Relaxed structures: Sc2CrMnCSi2

In Sc2CrMnCSi2, a fraction x of the Mn atoms was replaced by Re. Every composition used one cell of 14 atoms with 2 of these sites, and the atoms and the lattice relaxed.

Sc2CrMnCSi2 (Cm), spin-polarized, relaxed in PBEsol:
{"group": "Cm", "cell": {"a": 10.195, "b": 3.489, "c": 6.585, "beta": 124.94}, "sites": [["C", "2a", 0.4284, 0, 0.7125], ["Cr", "2a", 0.1327, 0.5, 0.7909], ["Mn", "2a", 0.2265, 0, 0.6365], ["Sc", "2a", 0.3621, 0.5, 0.4285], ["Sc", "2a", 0.4996, 0.5, 0], ["Si", "2a", 0.0729, 0.5, 0.3837], ["Si", "2a", 0.2952, 0, 0.0485]]}

Sc2CrMnCSi2 (Cm), spin-polarized, relaxed in r2SCAN (doubtful):
{"group": "Cm", "cell": {"a": 10.426, "b": 3.584, "c": 6.697, "beta": 125.69}, "sites": [["C", "2a", 0.4305, 0, 0.713], ["Cr", "2a", 0.1354, 0.5, 0.7968], ["Mn", "2a", 0.2258, 0, 0.6328], ["Sc", "2a", 0.3631, 0.5, 0.4318], ["Sc", "2a", 0.4977, 0.5, 0.995], ["Si", "2a", 0.069, 0.5, 0.3788], ["Si", "2a", 0.2963, 0, 0.0525]]}

Sc4Cr2MnReC2Si4 (P1), spin-polarized, relaxed in r2SCAN (doubtful):
14
Lattice="5.2317 -1.8129 0.007 1.3461 1.8097 5.4458 0.0043 -7.2393 -0.0009" pbc="T T T"
Sc 5.231 -5.412 0.029
Cr 3.014 -7.247 1.099
Cr 3.038 -3.62 1.111
C 4.808 -7.251 1.536
C 4.825 -3.615 1.569
Re 1.455 -5.434 2.018
Mn 1.421 -1.803 2.01
Sc 4.459 -5.429 3.127
Sc 4.455 -1.815 3.1
Si 2.12 -3.575 3.39
Si 2.134 -0.042 3.398
Si 3.719 -3.609 5.16
Si 3.695 -0.017 5.191
Sc 1.34 1.792 5.419

Sc2CrReCSi2 (P1), relaxed in PBEsol:
14
Lattice="5.2316 -1.7823 0.0504 1.3932 1.7837 5.4754 -0.0007 -7.1313 -0.001" pbc="T T T"
Cr 3.026 -7.131 1.145
Cr 3.026 -3.566 1.145
C 4.797 -7.131 1.583
C 4.797 -3.565 1.584
Re 1.448 -5.348 2.025
Re 1.449 -1.782 2.025
Sc 4.472 -5.348 3.168
Sc 4.473 -1.783 3.168
Si 2.171 -3.565 3.46
Si 2.172 0.001 3.46
Si 3.784 -3.565 5.209
Si 3.785 0.001 5.209
Sc 6.617 -7.129 5.503
Sc 6.617 -3.563 5.504

Sc2CrReCSi2 (P1), relaxed in r2SCAN:
14
Lattice="5.2461 -1.8028 0.026 1.3714 1.8046 5.4919 -0.0014 -7.2155 -0.0006" pbc="T T T"
Cr 3.03 -7.215 1.136
Cr 3.031 -3.607 1.136
C 4.807 -7.214 1.569
C 4.808 -3.607 1.569
Re 1.449 -5.411 2.026
Re 1.45 -1.804 2.027
Sc 4.48 -5.411 3.171
Sc 4.48 -1.803 3.171
Si 2.159 -3.608 3.451
Si 2.159 0 3.452
Si 3.757 -3.606 5.224
Si 3.758 0.001 5.224
Sc 6.601 -7.213 5.487
Sc 6.602 -3.605 5.488

Sc2CrReCSi2 (P1), relaxed in HSE06:
14
Lattice="5.3141 -1.7368 0.0194 1.3828 1.7402 5.5386 -0.002 -6.9532 -0.002" pbc="T T T"
Cr 3.105 -6.953 1.146
Cr 3.107 -3.476 1.147
C 4.864 -6.951 1.567
C 4.865 -3.475 1.568
Re 1.435 -5.214 2.028
Re 1.436 -1.737 2.029
Sc 4.529 -5.214 3.179
Sc 4.53 -1.737 3.18
Si 2.197 -3.476 3.493
Si 2.199 0.001 3.494
Si 3.795 -3.473 5.272
Si 3.796 0.003 5.273
Sc 6.669 -6.949 5.532
Sc 6.67 -3.472 5.533
